Relaxed structures: GaAl5P4As2

One point defect at a time was put into GaAl5P4As2: Ga-on-P antisite (site 1 of 4); P vacancy (site 4 of 4); Al-on-As antisite (next to 4 Al). The perfect cell has 36 atoms. Its lattice was held, and the atoms relaxed.

GaAl5P4As2 (P3m1), relaxed in PBEsol:
{"group": "P3m1", "cell": {"a": 3.914, "c": 19.163}, "sites": [["Al", "1a", 0, 0, 0.0019], ["Al", "1a", 0, 0, 0.5011], ["Al", "1b", "1/3", "2/3", 0.1652], ["Al", "1b", "1/3", "2/3", 0.6649], ["Al", "1c", "2/3", "1/3", 0.8284], ["As", "1b", "1/3", "2/3", 0.2932], ["As", "1c", "2/3", "1/3", 0.9564], ["Ga", "1c", "2/3", "1/3", 0.3384], ["P", "1a", 0, 0, 0.1255], ["P", "1a", 0, 0, 0.6249], ["P", "1b", "1/3", "2/3", 0.7886], ["P", "1c", "2/3", "1/3", 0.4615]]}

A neutral Ga-on-P antisite (site 1 of 4) in GaAl5P4As2 (P3m1), 36-atom cell, spin-polarized, relaxed in r2SCAN:
{"group": "P31m", "cell": {"a": 6.788, "c": 19.192}, "sites": [["Al", "1a", 0, 0, 0.3408], ["Al", "1a", 0, 0, 0.8342], ["Al", "2b", "1/3", "2/3", 0.3351], ["Al", "2b", "1/3", "2/3", 0.8347], ["Al", "3c", 0, 0.3325, 0.9974], ["Al", "3c", 0, 0.3342, 0.4999], ["Al", "3c", 0, 0.652, 0.1702], ["As", "1a", 0, 0, 0.7068], ["As", "2b", "1/3", "2/3", 0.707], ["As", "3c", 0, 0.6654, 0.0423], ["Ga", "1a", 0, 0, 0.2075], ["Ga", "3c", 0, 0.6666, 0.6622], ["P", "2b", "1/3", "2/3", 0.2119], ["P", "3c", 0, 0.3328, 0.8738], ["P", "3c", 0, 0.3356, 0.3762], ["P", "3c", 0, 0.6672, 0.5392]]}

A neutral Ga-on-P antisite (site 1 of 4) in GaAl5P4As2 (P3m1), 36-atom cell, spin-polarized, relaxed in PBEsol:
{"group": "P31m", "cell": {"a": 6.779, "c": 19.163}, "sites": [["Al", "1a", 0, 0, 0.1659], ["Al", "1a", 0, 0, 0.6597], ["Al", "2b", "1/3", "2/3", 0.1653], ["Al", "2b", "1/3", "2/3", 0.6646], ["Al", "3c", 0, 0.3324, 0.0028], ["Al", "3c", 0, 0.3341, 0.5001], ["Al", "3c", 0, 0.6518, 0.8295], ["As", "1a", 0, 0, 0.2934], ["As", "2b", "1/3", "2/3", 0.2932], ["As", "3c", 0, 0.6654, 0.9575], ["Ga", "1a", 0, 0, 0.7919], ["Ga", "3c", 0, 0.6666, 0.3381], ["P", "2b", "1/3", "2/3", 0.7879], ["P", "3c", 0, 0.3327, 0.1264], ["P", "3c", 0, 0.3355, 0.6238], ["P", "3c", 0, 0.6673, 0.4609]]}

A neutral P vacancy (site 4 of 4) in GaAl5P4As2 (P3m1), 36-atom cell, spin-polarized, relaxed in r2SCAN:
{"group": "P31m", "cell": {"a": 6.788, "c": 19.192}, "sites": [["Al", "1a", 0, 0, 0.5003], ["Al", "1a", 0, 0, 0.9755], ["Al", "2b", "1/3", "2/3", 0.5], ["Al", "2b", "1/3", "2/3", 0.9985], ["Al", "3c", 0, 0.3284, 0.1671], ["Al", "3c", 0, 0.6661, 0.3335], ["Al", "3c", 0, 0.6793, 0.8418], ["As", "3c", 0, 0.3219, 0.0379], ["As", "3c", 0, 0.6708, 0.7126], ["Ga", "3c", 0, 0.3341, 0.6657], ["P", "1a", 0, 0, 0.3751], ["P", "2b", "1/3", "2/3", 0.3752], ["P", "2b", "1/3", "2/3", 0.8757], ["P", "3c", 0, 0.3342, 0.5413], ["P", "3c", 0, 0.6639, 0.2086]]}

A neutral P vacancy (site 4 of 4) in GaAl5P4As2 (P3m1), 36-atom cell, spin-polarized, relaxed in PBEsol:
{"group": "P31m", "cell": {"a": 6.779, "c": 19.163}, "sites": [["Al", "1a", 0, 0, 0.0284], ["Al", "1a", 0, 0, 0.4994], ["Al", "2b", "1/3", "2/3", 0.0015], ["Al", "2b", "1/3", "2/3", 0.4998], ["Al", "3c", 0, 0.3276, 0.8333], ["Al", "3c", 0, 0.6659, 0.6666], ["Al", "3c", 0, 0.6837, 0.1571], ["As", "3c", 0, 0.3188, 0.9628], ["As", "3c", 0, 0.6709, 0.2866], ["Ga", "3c", 0, 0.3338, 0.3339], ["P", "1a", 0, 0, 0.625], ["P", "2b", "1/3", "2/3", 0.1244], ["P", "2b", "1/3", "2/3", 0.6247], ["P", "3c", 0, 0.3344, 0.4583], ["P", "3c", 0, 0.6632, 0.7916]]}

A neutral Al-on-As antisite (next to 4 Al) in GaAl5P4As2 (P3m1), 36-atom cell, relaxed in r2SCAN:
{"group": "P31m", "cell": {"a": 6.788, "c": 19.192}, "sites": [["Al", "1a", 0, 0, 0.053], ["Al", "1a", 0, 0, 0.1813], ["Al", "2b", "1/3", "2/3", 0.1738], ["Al", "3c", 0, 0.3321, 0.8314], ["Al", "3c", 0, 0.3368, 0.3378], ["Al", "3c", 0, 0.6652, 0.9924], ["Al", "3c", 0, 0.6672, 0.4996], ["As", "2b", "1/3", "2/3", 0.0435], ["As", "3c", 0, 0.333, 0.7048], ["Ga", "1a", 0, 0, 0.6604], ["Ga", "2b", "1/3", "2/3", 0.6605], ["P", "1a", 0, 0, 0.5386], ["P", "2b", "1/3", "2/3", 0.5383], ["P", "3c", 0, 0.3384, 0.2152], ["P", "3c", 0, 0.6645, 0.87], ["P", "3c", 0, 0.669, 0.377]]}

A neutral Al-on-As antisite (next to 4 Al) in GaAl5P4As2 (P3m1), 36-atom cell, relaxed in PBEsol:
{"group": "P31m", "cell": {"a": 6.779, "c": 19.163}, "sites": [["Al", "1a", 0, 0, 0.8172], ["Al", "1a", 0, 0, 0.9457], ["Al", "2b", "1/3", "2/3", 0.8265], ["Al", "3c", 0, 0.332, 0.1686], ["Al", "3c", 0, 0.3373, 0.662], ["Al", "3c", 0, 0.6674, 0.0077], ["Al", "3c", 0, 0.6674, 0.5004], ["As", "2b", "1/3", "2/3", 0.9567], ["As", "3c", 0, 0.333, 0.2954], ["Ga", "1a", 0, 0, 0.3397], ["Ga", "2b", "1/3", "2/3", 0.3397], ["P", "1a", 0, 0, 0.4614], ["P", "2b", "1/3", "2/3", 0.4619], ["P", "3c", 0, 0.339, 0.7847], ["P", "3c", 0, 0.6645, 0.1302], ["P", "3c", 0, 0.6696, 0.6231]]}
